Relaxed structures: Pt8Ge3Si5

The amount of As in Pt8Ge3Si5 was varied, by putting it in place of one Si atom (next to 6 Pt and 2 Si) in cells of 48 and 16 atoms. In each cell the atoms and the lattice relaxed.

Pt8Ge3Si5 (Cm), relaxed in r2SCAN:
{"group": "Cm", "cell": {"a": 11.36, "b": 7.301, "c": 8.273, "beta": 133.3}, "sites": [["Ge", "2a", 0.1691, 0.5, 0.4113], ["Ge", "2a", 0.1754, 0, 0.4135], ["Ge", "2a", 0.2598, 0, 0.088], ["Pt", "2a", 0.2701, 0.5, 0.8034], ["Pt", "2a", 0.2722, 0, 0.7994], ["Pt", "2a", 0.4708, 0.5, 0.7018], ["Pt", "2a", 0.4774, 0, 0.7069], ["Pt", "4b", 0.2858, 0.2583, 0.3109], ["Pt", "4b", 0.468, 0.255, 0.1823], ["Si", "2a", 0.2586, 0.5, 0.0846], ["Si", "4b", 0.0762, 0.248, 0.5844], ["Si", "4b", 0.4932, 0.2496, 0.918]]}

Pt8Ge3Si5 (Cm), relaxed in PBEsol:
{"group": "Cm", "cell": {"a": 11.284, "b": 7.293, "c": 8.22, "beta": 133.27}, "sites": [["Ge", "2a", 0.1676, 0.5, 0.4102], ["Ge", "2a", 0.1743, 0, 0.4124], ["Ge", "2a", 0.2597, 0, 0.0896], ["Pt", "2a", 0.2741, 0.5, 0.8059], ["Pt", "2a", 0.2762, 0, 0.8028], ["Pt", "2a", 0.4718, 0.5, 0.6988], ["Pt", "2a", 0.4781, 0, 0.7033], ["Pt", "4b", 0.2843, 0.2583, 0.3119], ["Pt", "4b", 0.4658, 0.255, 0.1817], ["Si", "2a", 0.2585, 0.5, 0.0854], ["Si", "4b", 0.0774, 0.2478, 0.5864], ["Si", "4b", 0.4924, 0.2494, 0.9158]]}

As substituting for Si (next to 6 Pt and 2 Si) in Pt8Ge3Si5 (Cm), 6.67% As, relaxed in r2SCAN:
48
Lattice="-5.698 0 6.0312 5.7005 0 6.0336 -5.6993 10.9769 -0.0012" pbc="T T T"
Pt -1.368 1.843 1.104
Pt -4.203 5.57 1.876
Pt -4.192 9.077 1.869
Ge -0.374 0 2.462
Ge -0.403 3.678 2.484
Ge -6.102 7.299 2.483
Si -2.465 1.822 3.516
Si -2.46 5.502 3.533
Si -2.46 9.134 3.523
Pt 1.349 0 4.224
Pt 1.373 3.651 4.24
Pt -4.326 7.326 4.239
Pt -4.287 3.71 4.278
Pt -1.477 0 4.808
Pt 4.211 0 4.793
Pt -1.499 3.642 4.842
Pt -7.198 7.335 4.841
Pt -1.454 7.317 4.818
Si 0.341 1.845 5.502
Si -5.285 1.854 5.532
Si -5.358 9.132 5.501
Si 0.414 9.123 5.533
Si -5.301 5.504 5.55
Si 0.398 5.473 5.551
Si -3.224 3.66 6.538
Si -8.923 7.317 6.537
Ge -3.24 0 6.566
As 2.449 0 6.564
Ge 2.468 3.672 6.568
Ge -3.232 7.304 6.567
Pt -1.399 1.855 7.136
Pt -1.395 5.44 7.129
Pt -7.094 5.537 7.127
Pt -7.098 9.122 7.135
Pt -1.366 9.134 7.136
Pt -4.19 1.9 7.902
Pt -4.201 5.407 7.909
Pt 1.448 1.876 7.969
Pt -4.251 9.101 7.968
Ge -0.389 0 8.512
Ge -0.359 3.662 8.533
Ge -6.058 7.315 8.532
Si -2.463 9.155 9.548
Si -2.459 1.843 9.556
Si -2.459 5.475 9.565
Pt 1.372 0 10.273
Pt -4.286 7.267 10.311
Pt -1.453 3.659 10.851

As substituting for Si (next to 6 Pt and 2 Si) in Pt8Ge3Si5 (Cm), 6.67% As, relaxed in PBEsol:
48
Lattice="-5.6516 0 5.9929 5.6537 0 5.995 -5.6526 10.975 -0.001" pbc="T T T"
Pt -1.38 1.84 1.091
Pt -4.195 5.562 1.871
Pt -4.183 9.076 1.863
Ge -0.377 0 2.439
Ge -0.412 3.675 2.462
Ge -6.064 7.3 2.461
Si -2.441 1.819 3.509
Si -2.44 5.502 3.522
Si -2.44 9.135 3.516
Pt 1.378 0 4.171
Pt -4.225 3.707 4.232
Pt 1.39 3.654 4.193
Pt -4.262 7.321 4.192
Pt -1.429 0 4.802
Pt 4.214 0 4.789
Pt -1.456 3.645 4.827
Pt -7.108 7.33 4.826
Pt -1.416 7.316 4.807
Si -5.242 1.849 5.48
Si 0.35 1.841 5.459
Si -5.259 5.5 5.499
Si 0.393 5.475 5.5
Si -5.303 9.133 5.458
Si 0.411 9.126 5.481
Ge -3.222 0 6.533
As 2.419 0 6.531
Si -3.205 3.66 6.505
Ge 2.436 3.67 6.533
Si -8.858 7.315 6.504
Ge -3.217 7.305 6.532
Pt -1.41 1.858 7.087
Pt -1.409 5.444 7.079
Pt -7.061 5.531 7.078
Pt -7.062 9.117 7.086
Pt -1.379 9.135 7.085
Pt -4.182 1.899 7.857
Pt 1.417 1.874 7.922
Pt -4.194 5.413 7.865
Pt -4.235 9.101 7.921
Ge -0.395 0 8.447
Ge -0.367 3.666 8.472
Ge -6.02 7.309 8.471
Si -2.439 1.84 9.51
Si -2.439 5.473 9.516
Si -2.44 9.156 9.503
Pt 1.392 0 10.183
Pt -4.224 7.268 10.226
Pt -1.415 3.659 10.801

As substituting for Si (next to 6 Pt and 2 Si) in Pt8Ge3Si5 (Cm), 20% As, relaxed in r2SCAN:
16
Lattice="5.7292 -3.688 -0.0009 5.7292 3.688 -0.0009 -0.0009 -3.688 6.0383" pbc="T T T"
Ge 2.485 0 0.543
As 8.211 0 0.531
Pt 4.36 -1.829 1.109
Pt 4.36 1.829 1.109
Pt 7.206 -1.87 1.935
Pt 1.477 -1.818 1.936
Ge 5.353 -3.688 2.474
Ge 5.365 0 2.479
Si 3.255 -1.848 3.524
Si 8.985 -1.84 3.523
Pt 7.118 0 4.249
Pt 7.075 -3.688 4.266
Pt 4.233 -3.688 4.802
Pt 9.978 -3.688 4.783
Si 6.1 -5.547 5.515
Si 6.1 -1.829 5.515

As substituting for Si (next to 6 Pt and 2 Si) in Pt8Ge3Si5 (Cm), 20% As, relaxed in PBEsol:
16
Lattice="5.6775 -3.6861 -0.0017 5.6775 3.6861 -0.0017 -0.0018 -3.6861 6.0005" pbc="T T T"
Ge 2.452 0 0.54
As 8.124 0 0.539
Pt 4.293 -1.829 1.096
Pt 4.293 1.829 1.096
Pt 7.117 -1.872 1.921
Pt 1.439 -1.814 1.923
Ge 5.288 -3.686 2.453
Ge 5.304 0 2.455
Si 3.225 -1.846 3.518
Si 8.903 -1.841 3.516
Pt 7.053 -3.686 4.215
Pt 7.084 0 4.195
Pt 4.231 -3.686 4.794
Pt 9.92 -3.686 4.781
Si 6.049 -5.543 5.467
Si 6.049 -1.829 5.467
